Relaxed structures: Fe5Co

The amount of Ni in Fe5Co was varied, by putting it in place of one Co atom in cells of 54 and 24 atoms. In each cell the atoms and the lattice relaxed.

Ni substituting for Co in Fe5Co (Cmmm), 11.1% Ni, spin-polarized, relaxed in PBE:
{"group": "Cmmm", "cell": {"a": 8.503, "b": 12.049, "c": 12.068}, "sites": [["Co", "4g", 0.1694, 0.5, 0], ["Co", "4i", 0, 0.3337, 0], ["Co", "8p", 0.1683, 0.1679, 0], ["Fe", "2c", 0, 0.5, 0.5], ["Fe", "4h", 0.1666, 0, 0.5], ["Fe", "4j", 0, 0.1667, 0.5], ["Fe", "4k", 0, 0, 0.3332], ["Fe", "4l", 0, 0.5, 0.1653], ["Fe", "8n", 0, 0.1659, 0.1648], ["Fe", "8n", 0, 0.3332, 0.3332], ["Fe", "8o", 0.1664, 0.5, 0.3334], ["Fe", "8o", 0.1676, 0, 0.1668], ["Fe", "8q", 0.1667, 0.3333, 0.5], ["Fe", "16r", 0.1664, 0.3333, 0.1662], ["Fe", "16r", 0.1666, 0.1667, 0.3332], ["Ni", "2a", 0, 0, 0]]}

Ni substituting for Co in Fe5Co (Cmmm), 25% Ni, spin-polarized, relaxed in PBE:
{"group": "Fmmm", "cell": {"a": 5.67, "b": 8.038, "c": 24.094}, "sites": [["Co", "4b", 0, 0, 0.5], ["Co", "8e", 0.25, 0.25, 0], ["Fe", "8c", 0, 0.25, 0.25], ["Fe", "8d", 0.25, 0, 0.25], ["Fe", "8i", 0, 0, 0.1666], ["Fe", "8i", 0, 0, 0.3331], ["Fe", "16j", 0.25, 0.25, 0.1666], ["Fe", "16m", 0, 0.2488, 0.0827], ["Fe", "16n", 0.2479, 0, 0.4167], ["Ni", "4a", 0, 0, 0]]}
